Relaxed structures: LuAu3

The outermost plane of Au on both faces of a (100) film of LuAu3 was replaced by Cu, Pd or Ag. The film has 12 atoms in its cell. They relaxed, at the in-plane lattice that an earlier step gave it.

A (100) film of LuAu3, about 7 Å thick, relaxed in PBEsol (our DFT code):
12
Lattice="5.9539 0 0 0 5.0534 0 0 0 17.9127" pbc="T T F"
Au 0 0.817 6.508
Au 1.439 3.364 6.483
Au 4.515 3.364 6.483
Lu 2.977 0.814 6.598
Au 1.502 1.677 8.956
Au 4.452 1.677 8.956
Lu 0 4.237 8.956
Au 2.977 4.201 8.956
Lu 2.977 0.814 11.315
Au 0 0.817 11.404
Au 1.439 3.364 11.43
Au 4.515 3.364 11.43

A (100) film of LuAu3, about 7 Å thick, relaxed in r2SCAN (GPAW):
12
Lattice="5.9539 0 0 0 5.0534 0 0 0 17.9127" pbc="T T F"
Au 0 0.814 6.409
Au 1.447 3.363 6.354
Au 4.507 3.363 6.354
Lu 2.977 0.82 6.583
Au 1.49 1.682 8.956
Au 4.464 1.682 8.956
Lu 0 4.232 8.956
Au 2.977 4.19 8.956
Lu 2.977 0.82 11.33
Au 0 0.814 11.504
Au 1.447 3.363 11.559
Au 4.507 3.363 11.559

A (100) film of LuAu3, about 7 Å thick, with Cu for the outermost Au, relaxed in PBEsol (our DFT code):
12
Lattice="5.9539 0 0 0 5.0534 0 0 0 17.9476" pbc="T T F"
Lu 2.977 0.766 6.714
Cu 1.279 3.335 6.746
Cu 4.675 3.335 6.746
Cu 0 0.913 6.772
Au 1.457 1.704 8.974
Au 4.497 1.704 8.974
Au 2.977 4.12 8.974
Lu 0 4.277 8.974
Lu 2.977 0.766 11.233
Cu 0 0.913 11.176
Cu 1.279 3.335 11.202
Cu 4.675 3.335 11.202

A (100) film of LuAu3, about 7 Å thick, with Cu for the outermost Au, relaxed in r2SCAN (GPAW):
12
Lattice="5.9539 0 0 0 5.0534 0 0 0 17.9476" pbc="T T F"
Lu 2.977 0.774 6.679
Cu 0 0.874 6.719
Cu 1.27 3.345 6.681
Cu 4.684 3.345 6.681
Au 1.457 1.709 8.974
Au 4.497 1.709 8.974
Au 2.977 4.139 8.974
Lu 0 4.272 8.974
Cu 0 0.874 11.228
Lu 2.977 0.774 11.269
Cu 1.27 3.345 11.266
Cu 4.684 3.345 11.266

A (100) film of LuAu3, about 7 Å thick, with Pd for the outermost Au, relaxed in PBEsol (our DFT code):
12
Lattice="5.9539 0 0 0 5.0534 0 0 0 17.9476" pbc="T T F"
Lu 2.977 0.781 6.598
Pd 0 0.851 6.704
Pd 1.431 3.379 6.729
Pd 4.523 3.379 6.729
Au 1.501 1.671 8.974
Au 4.453 1.671 8.974
Au 2.977 4.147 8.974
Lu 0 4.235 8.974
Pd 0 0.851 11.244
Pd 1.431 3.379 11.219
Pd 4.523 3.379 11.219
Lu 2.977 0.781 11.35

A (100) film of LuAu3, about 7 Å thick, with Pd for the outermost Au, relaxed in r2SCAN (GPAW):
12
Lattice="5.9539 0 0 0 5.0534 0 0 0 17.9476" pbc="T T F"
Pd 0 0.843 6.643
Lu 2.977 0.783 6.561
Pd 1.435 3.38 6.669
Pd 4.519 3.38 6.669
Au 1.497 1.672 8.974
Au 4.456 1.672 8.974
Lu 0 4.232 8.974
Au 2.977 4.159 8.974
Pd 0 0.843 11.305
Pd 1.435 3.38 11.279
Pd 4.519 3.38 11.279
Lu 2.977 0.783 11.387

A (100) film of LuAu3, about 7 Å thick, with Ag for the outermost Au, relaxed in PBEsol (our DFT code):
12
Lattice="5.9539 0 0 0 5.0534 0 0 0 17.9476" pbc="T T F"
Ag 0 0.832 6.476
Ag 1.422 3.366 6.466
Ag 4.532 3.366 6.466
Lu 2.977 0.822 6.71
Au 1.446 1.68 8.974
Au 4.508 1.68 8.974
Au 2.977 4.138 8.974
Lu 0 4.236 8.974
Lu 2.977 0.822 11.238
Ag 0 0.832 11.471
Ag 1.422 3.366 11.482
Ag 4.532 3.366 11.482

A (100) film of LuAu3, about 7 Å thick, with Ag for the outermost Au, relaxed in r2SCAN (GPAW):
12
Lattice="5.9539 0 0 0 5.0534 0 0 0 17.9476" pbc="T T F"
Ag 1.422 3.369 6.343
Ag 4.532 3.369 6.343
Ag 0 0.829 6.381
Lu 2.977 0.828 6.704
Au 1.437 1.681 8.974
Au 4.516 1.681 8.974
Au 2.977 4.128 8.974
Lu 0 4.228 8.974
Lu 2.977 0.828 11.244
Ag 0 0.829 11.567
Ag 1.422 3.369 11.604
Ag 4.532 3.369 11.604
